Relaxed structures: PbRuTeO6

Biaxial strain was applied to PbRuTeO6 in the (0001) plane. Positive strain is tensile. Indices refer to the conventional cell of the ordered crystal (P312). The atoms and the rest of the lattice relaxed, so that the only stress is the imposed one.

PbRuTeO6 (P312), spin-polarized, relaxed in HSE06 (our DFT code):
{"group": "P312", "cell": {"a": 5.234, "c": 5.417}, "sites": [["O", "6l", 0.3853, 0.0074, 0.6997], ["Pb", "1a", 0, 0, 0], ["Ru", "1d", "1/3", "2/3", 0.5], ["Te", "1f", "2/3", "1/3", 0.5]]}

PbRuTeO6 (P312), spin-polarized, relaxed in SOGGA (VASP):
{"group": "P312", "cell": {"a": 5.254, "c": 5.29}, "sites": [["O", "6l", 0.0018, 0.378, 0.7062], ["Pb", "1a", 0, 0, 0], ["Ru", "1d", "1/3", "2/3", 0.5], ["Te", "1f", "2/3", "1/3", 0.5]]}

PbRuTeO6 (P312), spin-polarized, relaxed in HISS (our DFT code):
{"group": "P312", "cell": {"a": 5.206, "c": 5.399}, "sites": [["O", "6l", 0.3852, 0.0095, 0.6974], ["Pb", "1a", 0, 0, 0], ["Ru", "1d", "1/3", "2/3", 0.5], ["Te", "1f", "2/3", "1/3", 0.5]]}

PbRuTeO6 (P312), -2% biaxial strain in the (0001) plane, spin-polarized, relaxed in HSE06 (our DFT code):
{"group": "P312", "cell": {"a": 5.129, "c": 5.534}, "sites": [["O", "6l", 0.3815, 0.0072, 0.6979], ["Pb", "1a", 0, 0, 0], ["Ru", "1d", "1/3", "2/3", 0.5], ["Te", "1f", "2/3", "1/3", 0.5]]}

PbRuTeO6 (P312), -2% biaxial strain in the (0001) plane, spin-polarized, relaxed in PBEsol (our DFT code):
{"group": "P312", "cell": {"a": 5.158, "c": 5.437}, "sites": [["O", "6l", 0.0007, 0.374, 0.703], ["Pb", "1a", 0, 0, 0], ["Ru", "1d", "1/3", "2/3", 0.5], ["Te", "1f", "2/3", "1/3", 0.5]]}

PbRuTeO6 (P312), -2% biaxial strain in the (0001) plane, spin-polarized, relaxed in r2SCAN (our DFT code):
{"group": "P312", "cell": {"a": 5.154, "c": 5.487}, "sites": [["O", "6l", 0.3807, 0.0059, 0.7016], ["Pb", "1a", 0, 0, 0], ["Ru", "1d", "1/3", "2/3", 0.5], ["Te", "1f", "2/3", "1/3", 0.5]]}

PbRuTeO6 (P312), -2% biaxial strain in the (0001) plane, spin-polarized, relaxed in SOGGA (VASP):
{"group": "P312", "cell": {"a": 5.149, "c": 5.422}, "sites": [["O", "6l", 0.0007, 0.3741, 0.7039], ["Pb", "1a", 0, 0, 0], ["Ru", "1d", "1/3", "2/3", 0.5], ["Te", "1f", "2/3", "1/3", 0.5]]}

PbRuTeO6 (P312), -2% biaxial strain in the (0001) plane, spin-polarized, relaxed in HISS (our DFT code):
{"group": "P312", "cell": {"a": 5.102, "c": 5.518}, "sites": [["O", "6l", 0.3811, 0.0091, 0.6956], ["Pb", "1a", 0, 0, 0], ["Ru", "1d", "1/3", "2/3", 0.5], ["Te", "1f", "2/3", "1/3", 0.5]]}

PbRuTeO6 (P312), -1% biaxial strain in the (0001) plane, spin-polarized, relaxed in HSE06 (our DFT code):
{"group": "P312", "cell": {"a": 5.182, "c": 5.475}, "sites": [["O", "6l", 0.3835, 0.0073, 0.6988], ["Pb", "1a", 0, 0, 0], ["Ru", "1d", "1/3", "2/3", 0.5], ["Te", "1f", "2/3", "1/3", 0.5]]}

PbRuTeO6 (P312), -1% biaxial strain in the (0001) plane, spin-polarized, relaxed in PBEsol (our DFT code):
{"group": "P312", "cell": {"a": 5.211, "c": 5.371}, "sites": [["O", "6l", 0.0012, 0.3762, 0.7043], ["Pb", "1a", 0, 0, 0], ["Ru", "1d", "1/3", "2/3", 0.5], ["Te", "1f", "2/3", "1/3", 0.5]]}

PbRuTeO6 (P312), -1% biaxial strain in the (0001) plane, spin-polarized, relaxed in r2SCAN (our DFT code):
{"group": "P312", "cell": {"a": 5.206, "c": 5.423}, "sites": [["O", "6l", 0.3827, 0.0059, 0.7028], ["Pb", "1a", 0, 0, 0], ["Ru", "1d", "1/3", "2/3", 0.5], ["Te", "1f", "2/3", "1/3", 0.5]]}

PbRuTeO6 (P312), -1% biaxial strain in the (0001) plane, spin-polarized, relaxed in SOGGA (VASP):
{"group": "P312", "cell": {"a": 5.201, "c": 5.356}, "sites": [["O", "6l", 0.0012, 0.3762, 0.7051], ["Pb", "1a", 0, 0, 0], ["Ru", "1d", "1/3", "2/3", 0.5], ["Te", "1f", "2/3", "1/3", 0.5]]}

PbRuTeO6 (P312), -1% biaxial strain in the (0001) plane, spin-polarized, relaxed in HISS (our DFT code):
{"group": "P312", "cell": {"a": 5.154, "c": 5.459}, "sites": [["O", "6l", 0.3833, 0.0093, 0.6965], ["Pb", "1a", 0, 0, 0], ["Ru", "1d", "1/3", "2/3", 0.5], ["Te", "1f", "2/3", "1/3", 0.5]]}

PbRuTeO6 (P312), +1% biaxial strain in the (0001) plane, spin-polarized, relaxed in HSE06 (our DFT code):
{"group": "P312", "cell": {"a": 5.286, "c": 5.36}, "sites": [["O", "6l", 0.3869, 0.0075, 0.7006], ["Pb", "1a", 0, 0, 0], ["Ru", "1d", "1/3", "2/3", 0.5], ["Te", "1f", "2/3", "1/3", 0.5]]}

PbRuTeO6 (P312), +1% biaxial strain in the (0001) plane, spin-polarized, relaxed in PBEsol (our DFT code):
{"group": "P312", "cell": {"a": 5.316, "c": 5.243}, "sites": [["O", "6l", 0.0025, 0.3795, 0.7066], ["Pb", "1a", 0, 0, 0], ["Ru", "1d", "1/3", "2/3", 0.5], ["Te", "1f", "2/3", "1/3", 0.5]]}

PbRuTeO6 (P312), +1% biaxial strain in the (0001) plane, spin-polarized, relaxed in r2SCAN (our DFT code):
{"group": "P312", "cell": {"a": 5.312, "c": 5.298}, "sites": [["O", "6l", 0.386, 0.0059, 0.7051], ["Pb", "1a", 0, 0, 0], ["Ru", "1d", "1/3", "2/3", 0.5], ["Te", "1f", "2/3", "1/3", 0.5]]}

PbRuTeO6 (P312), +1% biaxial strain in the (0001) plane, spin-polarized, relaxed in SOGGA (VASP):
{"group": "P312", "cell": {"a": 5.306, "c": 5.224}, "sites": [["O", "6l", 0.0024, 0.3795, 0.7074], ["Pb", "1a", 0, 0, 0], ["Ru", "1d", "1/3", "2/3", 0.5], ["Te", "1f", "2/3", "1/3", 0.5]]}

PbRuTeO6 (P312), +1% biaxial strain in the (0001) plane, spin-polarized, relaxed in HISS (our DFT code):
{"group": "P312", "cell": {"a": 5.258, "c": 5.341}, "sites": [["O", "6l", 0.3869, 0.0097, 0.6982], ["Pb", "1a", 0, 0, 0], ["Ru", "1d", "1/3", "2/3", 0.5], ["Te", "1f", "2/3", "1/3", 0.5]]}

PbRuTeO6 (P312), +2% biaxial strain in the (0001) plane, spin-polarized, relaxed in HSE06 (our DFT code):
{"group": "P312", "cell": {"a": 5.339, "c": 5.304}, "sites": [["O", "6l", 0.3883, 0.0077, 0.7015], ["Pb", "1a", 0, 0, 0], ["Ru", "1d", "1/3", "2/3", 0.5], ["Te", "1f", "2/3", "1/3", 0.5]]}

PbRuTeO6 (P312), +2% biaxial strain in the (0001) plane, spin-polarized, relaxed in PBEsol (our DFT code):
{"group": "P312", "cell": {"a": 5.369, "c": 5.18}, "sites": [["O", "6l", 0.0034, 0.3807, 0.7076], ["Pb", "1a", 0, 0, 0], ["Ru", "1d", "1/3", "2/3", 0.5], ["Te", "1f", "2/3", "1/3", 0.5]]}

PbRuTeO6 (P312), +2% biaxial strain in the (0001) plane, spin-polarized, relaxed in r2SCAN (our DFT code):
{"group": "P312", "cell": {"a": 5.364, "c": 5.237}, "sites": [["O", "6l", 0.3872, 0.0059, 0.7062], ["Pb", "1a", 0, 0, 0], ["Ru", "1d", "1/3", "2/3", 0.5], ["Te", "1f", "2/3", "1/3", 0.5]]}

PbRuTeO6 (P312), +2% biaxial strain in the (0001) plane, spin-polarized, relaxed in SOGGA (VASP):
{"group": "P312", "cell": {"a": 5.359, "c": 5.159}, "sites": [["O", "6l", 0.0031, 0.3807, 0.7085], ["Pb", "1a", 0, 0, 0], ["Ru", "1d", "1/3", "2/3", 0.5], ["Te", "1f", "2/3", "1/3", 0.5]]}

PbRuTeO6 (P312), +2% biaxial strain in the (0001) plane, spin-polarized, relaxed in HISS (our DFT code):
{"group": "P312", "cell": {"a": 5.31, "c": 5.284}, "sites": [["O", "6l", 0.3884, 0.01, 0.6991], ["Pb", "1a", 0, 0, 0], ["Ru", "1d", "1/3", "2/3", 0.5], ["Te", "1f", "2/3", "1/3", 0.5]]}

PbRuTeO6 (P312), +2% biaxial strain in the (0001) plane, other dimensions held, spin-polarized, relaxed in HSE06 (our DFT code):
{"group": "P312", "cell": {"a": 5.339, "c": 5.414}, "sites": [["O", "6l", 0.388, 0.0077, 0.698], ["Pb", "1a", 0, 0, 0], ["Ru", "1d", "1/3", "2/3", 0.5], ["Te", "1f", "2/3", "1/3", 0.5]]}

PbRuTeO6 (P312), +2% biaxial strain in the (0001) plane, other dimensions held, spin-polarized, relaxed in PBEsol (our DFT code):
{"group": "P312", "cell": {"a": 5.369, "c": 5.306}, "sites": [["O", "6l", 0.0035, 0.3801, 0.7033], ["Pb", "1a", 0, 0, 0], ["Ru", "1d", "1/3", "2/3", 0.5], ["Te", "1f", "2/3", "1/3", 0.5]]}

PbRuTeO6 (P312), +2% biaxial strain in the (0001) plane, other dimensions held, spin-polarized, relaxed in r2SCAN (our DFT code):
{"group": "P312", "cell": {"a": 5.364, "c": 5.36}, "sites": [["O", "6l", 0.3867, 0.0059, 0.7021], ["Pb", "1a", 0, 0, 0], ["Ru", "1d", "1/3", "2/3", 0.5], ["Te", "1f", "2/3", "1/3", 0.5]]}

PbRuTeO6 (P312), +2% biaxial strain in the (0001) plane, other dimensions held, spin-polarized, relaxed in SOGGA (VASP):
{"group": "P312", "cell": {"a": 5.359, "c": 5.29}, "sites": [["O", "6l", 0.0032, 0.3801, 0.704], ["Pb", "1a", 0, 0, 0], ["Ru", "1d", "1/3", "2/3", 0.5], ["Te", "1f", "2/3", "1/3", 0.5]]}

PbRuTeO6 (P312), +2% biaxial strain in the (0001) plane, other dimensions held, spin-polarized, relaxed in HISS (our DFT code):
{"group": "P312", "cell": {"a": 5.31, "c": 5.401}, "sites": [["O", "6l", 0.388, 0.01, 0.6954], ["Pb", "1a", 0, 0, 0], ["Ru", "1d", "1/3", "2/3", 0.5], ["Te", "1f", "2/3", "1/3", 0.5]]}
